Relaxed structures: Pd6AuAg

One point defect at a time was put into Pd6AuAg: Pd vacancy (next to 4 Ag and 8 Pd); Pd-on-Ag antisite; Ag-on-Au antisite. The perfect cell has 32 atoms. Its lattice was held, and the atoms relaxed.

A neutral Pd vacancy (next to 4 Ag and 8 Pd) in Pd6AuAg (P4/mmm), 32-atom cell, relaxed in r2SCAN:
{"group": "I4/mmm", "cell": {"a": 7.91, "c": 15.832}, "sites": [["Ag", "8h", 0.2424, 0.2424, 0], ["Au", "8f", 0.25, 0.25, 0.25], ["Pd", "2b", 0, 0, 0.5], ["Pd", "4c", 0, 0.5, 0], ["Pd", "4d", 0, 0.5, 0.25], ["Pd", "4e", 0, 0, 0.2527], ["Pd", "16n", 0, 0.2459, 0.1253], ["Pd", "16n", 0, 0.2522, 0.3771]]}

A neutral Pd vacancy (next to 4 Ag and 8 Pd) in Pd6AuAg (P4/mmm), 32-atom cell, relaxed in PBEsol:
{"group": "I4/mmm", "cell": {"a": 7.839, "c": 15.69}, "sites": [["Ag", "8h", 0.2429, 0.2429, 0], ["Au", "8f", 0.25, 0.25, 0.25], ["Pd", "2b", 0, 0, 0.5], ["Pd", "4c", 0, 0.5, 0], ["Pd", "4d", 0, 0.5, 0.25], ["Pd", "4e", 0, 0, 0.2519], ["Pd", "16n", 0, 0.2465, 0.1251], ["Pd", "16n", 0, 0.2518, 0.3769]]}

A neutral Pd-on-Ag antisite in Pd6AuAg (P4/mmm), 32-atom cell, relaxed in r2SCAN:
{"group": "I4/mmm", "cell": {"a": 7.91, "c": 15.832}, "sites": [["Ag", "2b", 0, 0, 0.5], ["Ag", "4c", 0, 0.5, 0], ["Au", "4d", 0, 0.5, 0.25], ["Au", "4e", 0, 0, 0.2505], ["Pd", "2a", 0, 0, 0], ["Pd", "8f", 0.25, 0.25, 0.25], ["Pd", "8h", 0.2485, 0.2485, 0], ["Pd", "16n", 0, 0.2486, 0.124], ["Pd", "16n", 0, 0.2501, 0.3757]]}

A neutral Pd-on-Ag antisite in Pd6AuAg (P4/mmm), 32-atom cell, relaxed in PBEsol:
{"group": "I4/mmm", "cell": {"a": 7.839, "c": 15.69}, "sites": [["Ag", "2b", 0, 0, 0.5], ["Ag", "4c", 0, 0.5, 0], ["Au", "4d", 0, 0.5, 0.25], ["Au", "4e", 0, 0, 0.2504], ["Pd", "2a", 0, 0, 0], ["Pd", "8f", 0.25, 0.25, 0.25], ["Pd", "8h", 0.2485, 0.2485, 0], ["Pd", "16n", 0, 0.2487, 0.124], ["Pd", "16n", 0, 0.2501, 0.3757]]}

A neutral Ag-on-Au antisite in Pd6AuAg (P4/mmm), 32-atom cell, relaxed in r2SCAN:
{"group": "I4/mmm", "cell": {"a": 7.91, "c": 15.832}, "sites": [["Ag", "2b", 0, 0, 0.5], ["Ag", "4d", 0, 0.5, 0.25], ["Ag", "4e", 0, 0, 0.2502], ["Au", "2a", 0, 0, 0], ["Au", "4c", 0, 0.5, 0], ["Pd", "8f", 0.25, 0.25, 0.25], ["Pd", "8h", 0.2498, 0.2498, 0.5], ["Pd", "16n", 0, 0.2499, 0.3748], ["Pd", "16n", 0, 0.2501, 0.1253]]}

A neutral Ag-on-Au antisite in Pd6AuAg (P4/mmm), 32-atom cell, relaxed in PBEsol:
{"group": "I4/mmm", "cell": {"a": 7.839, "c": 15.69}, "sites": [["Ag", "2b", 0, 0, 0.5], ["Ag", "4d", 0, 0.5, 0.25], ["Ag", "4e", 0, 0, 0.2502], ["Au", "2a", 0, 0, 0], ["Au", "4c", 0, 0.5, 0], ["Pd", "8f", 0.25, 0.25, 0.25], ["Pd", "8h", 0.2498, 0.2498, 0.5], ["Pd", "16n", 0, 0.2499, 0.3748], ["Pd", "16n", 0, 0.2501, 0.1253]]}
